Monoclinic Ag2SrSnS4 from first principles

Ag2SrSnS4 was modelled from Ag2PbSnS4 (C2/m; itself made from AgBiSe2 by substitution) by replacing Pb by Sr.

How was it computed?
r2SCAN: meta-GGA DFT (VASP), gave the structure
PBEsol: plane-wave DFT (VASP), relaxed for itself
PET-OMat-S: machine-learned potential, relaxed for itself

Computing times, on virtual CPUs of a shared server
Method | k-points | One run
r2SCAN (VASP) | 11×11×6 | 5.3 min on 16 CPUs
PBEsol (VASP) | 11×11×6 | 2.4 min on 16 CPUs
PET-OMat-S | n/a | under 1 s on 1 CPU
One run is the wall time to compute the 8-atom cell from scratch, at fixed geometry with those k-points, plus any analysis of its bands, orbitals and charges, which differs between methods.

A machine-learned potential finds that this structure, once disturbed, distorts and gains at least 66 meV per atom. The density of states is a broadened average over interpolated bands, and can be 20% or more from the value at the Fermi level itself. The orbitals' densities at the program's own Fermi level add up to more than the r2SCAN density of states. Two such values in three are over 10% too low, and some by half. The formation energy's elemental references include the S8 molecule.

Where are the atoms?
The crystal is monoclinic (C2/m). Its primitive cell in extended XYZ format, in Å:
8
Lattice="6.2502 -1.9713 -0.0509 6.2502 1.9713 -0.0509 -1.2746 0 7.039" pbc="T T T"
S 3.961 0 4.239
S 7.265 0 2.698
S 10.672 0 1.104
S 0.554 0 5.833
Ag 8.443 0 5.166
Ag 2.783 0 1.771
Sn -0.637 0 3.52
Sr 6.25 0 -0.051

What does the calculation predict?
Property | Method and value
Formation energy (eV/atom) | r2SCAN gives −0.774, PBEsol gives −0.668, PET-OMat-S gives −0.633
Volume per atom (Å³) | r2SCAN gives 21.65, PBEsol gives 20.53, PET-OMat-S gives 22.39
Density of states at E_F (states/eV per atom) | r2SCAN gives 0.14, PBEsol gives 0.27

It has no band gap in r2SCAN, and the states at the Fermi level are mainly S p and Ag d.

What is known of its stability?
At 0 K, PET-OMat-S finds it unstable against strain.